Relaxed structures: Co2Al5

Films of Co2Al5 were cut with (001), (100) or (110) faces. Each has the bulk's composition, and bare surfaces. The in-plane lattice was held at the bulk's, and all atoms relaxed.

The (100) surface of Co2Al5 (C2/m), 11.1 Å film, relaxed in LDA (GPAW):
14
Lattice="2.6665 0 0 0 6.2221 0 0 0 23.506" pbc="T T F"
Al 1.333 1.351 6.638
Al 0 5.148 7.741
Co 1.333 3.2 8.153
Al 0 1.338 9.044
Co 1.333 5.748 9.962
Al 0 3.732 10.08
Al 1.333 1.644 11.489
Al 0 5.603 12.017
Al 1.333 3.516 13.426
Co 0 1.5 13.544
Al 1.333 5.91 14.461
Co 0 4.047 15.353
Al 1.333 2.1 15.765
Al 0 5.897 16.868

The (110) surface of Co2Al5 (C2/m), 10.4 Å film, relaxed in LDA (GPAW):
28
Lattice="6.2221 -0.001 0 -1.733 5.7162 0 0 0 22.908" pbc="T T F"
Co 1.47 1.012 6.833
Al 3.414 2.431 6.801
Al -0.993 4.445 7.198
Al 1.485 5.453 7.521
Al 5.532 0.885 7.762
Al 1.159 2.847 8.185
Co 3.238 4.188 8.609
Co 1.283 0.41 9.177
Al 3.359 1.84 9.419
Al -0.975 3.76 9.854
Al 1.387 4.821 10.148
Al 5.475 0.158 10.416
Al 1.116 2.073 10.88
Co 3.206 3.524 11.202
Co -0.449 5.412 11.706
Al 3.374 1.147 12.028
Al 5.237 3.06 12.492
Al 1.369 4.114 12.76
Al 3.732 5.176 13.054
Al 1.131 1.379 13.489
Co 3.206 2.81 13.731
Co -0.482 4.747 14.298
Al 3.331 0.372 14.723
Al 5.179 2.333 15.146
Al 1.271 3.483 15.387
Al 3.75 4.491 15.71
Al 1.076 0.788 16.107
Co 3.019 2.208 16.075
